Cubic Ag6AsNO8 from first principles

This crystal was built from Ag3PO4 (P-43n) by replacing P by As, then replacing 50% of the As by N in an ordered pattern.

The geometry is from PBE (Quantum ESPRESSO, 50 Ry cutoff) under symmetry constraints. Values from the machine-learned potential SevenNet-0 follow a separate relaxation.

Computing times, on virtual CPUs of a shared server
Method | k-points | One run
PBE (Quantum ESPRESSO) | 5×5×5 | 2.4 min on 4 CPUs
r2SCAN (VASP) | 5×5×5 | not given
SevenNet-0 | n/a | under 1 s on 1 CPU
One run is the wall time to compute the 16-atom cell from scratch, at fixed geometry with those k-points, plus any analysis of its bands, orbitals and charges, which differs between methods.

A machine-learned potential finds that this structure, once disturbed, distorts and gains at least 32 meV per atom. The density of states is a broadened average over interpolated bands, and can be 20% or more from the value at the Fermi level itself. The orbitals' densities at the program's own Fermi level add up to more than the PBE density of states. Two such values in three are over 10% too low, and some by half.

The crystal is cubic (P23). Its primitive cell in extended XYZ format, in Å:
16
Lattice="6.1017 0 0 0 6.1017 0 0 0 6.1017" pbc="T T T"
O 5.096 5.096 5.096
O 3.864 2.238 3.864
O 2.238 3.864 3.864
O 3.864 3.864 2.238
O 2.238 2.238 2.238
O 1.006 1.006 5.096
O 1.006 5.096 1.006
O 5.096 1.006 1.006
N 3.051 3.051 3.051
As 0 0 0
Ag 0 3.051 1.626
Ag 0 3.051 4.476
Ag 4.476 0 3.051
Ag 3.051 1.626 0
Ag 1.626 0 3.051
Ag 3.051 4.476 0

Method | Formation energy (eV/atom) | Volume per atom (Å³) | Density of states within 0.4 eV of E_F (states/eV per atom)
PBE | −0.249 | 14.20 | 0.09
SevenNet-0 | −0.318 | 14.44 | n/a

It has no band gap in PBE.

At 0 K, SevenNet-0 finds it unstable, with imaginary vibration at the zone centre (down to 31i cm⁻¹).